Rh2B (Pnnm)

This crystal was modelled from Pt2B (Pnnm) by replacing Pt by Rh.

How was it computed?
The DFT code relaxed the cell in r2SCAN, with the DFT code's soft PAW datasets, plane waves to 500 eV, Gaussian smearing of 0.1 eV. A copy was also relaxed with the hybrid HSE06.

Computing times, on virtual CPUs of a shared AMD EPYC server
Method | k-points | One run
r2SCAN | 8×6×11 | 51 s on 1 CPU
r2SCAN+SOC | 8×6×11 | 90 s on 2 CPUs
HSE06 | 7×5×9 | 58 s on 2 CPUs
HSE12 | 7×5×9 | 76 s on 2 CPUs
One run is the wall time to compute the 6-atom cell from scratch, at fixed geometry with those k-points, plus any analysis of its bands, orbitals and charges, which differs between methods.

The cell's proportions changed by 43% as it relaxed. The plasma energy is the unscreened one, from the bands' slopes on the Fermi surface, which was sampled on a fine grid of its own, and not on the k-mesh. It is not the plasmon's energy, which is shifted by transitions between bands. Among metals that have been measured, Drude fits to optical data mostly come within 10% of such values for simple and noble metals. They are up to about 40% lower for transition metals and their compounds, and lower still for strongly correlated ones. The mean over directions is a root mean square. The product ρλ of resistivity and mean free path follows from the Fermi surface alone, which was sampled on a fine grid of its own, and not on the k-mesh. It assumes one mean free path λ for all electrons, and gives neither ρ nor λ by itself. The smaller it is, the less resistivity a thin film's or wire's surfaces add. As a guide to real films it is rough: among metals that have been measured, fits to resistivity against thickness match it for some, and are larger for most, at times tenfold. The mean over directions is a harmonic one. HSE06 tends to make a metal's bands too wide and its moments too large, so a GGA is often nearer to measurement.

What does the calculation predict?
Method | Formation energy (eV/atom) | Volume per atom (Å³) | Drude plasma energy (mean over directions), in eV | Resistivity times mean free path, ρλ (mean over directions), in 10⁻¹⁶ Ω m²
r2SCAN | −0.296 | 11.93 | 4.75 | 9.53
HSE06 | −0.390 | 11.71 | n/a | n/a

It has no band gap in r2SCAN, and the states at the Fermi level are mainly Rh d. It has none in HSE06 or HSE12 either.

What is known of its stability?
At 0 K, PBEsol in a DFT program finds an imaginary vibration in a supercell of 216 atoms, which may only come from too few k-points.

Where are the atoms?
Orthorhombic, Pnnm (No. 58), with a = 4.548 Å, b = 4.958 Å, c = 3.173 Å
B 2a (0, 0, 0)
Rh 4g (0.385, 0.244, 0)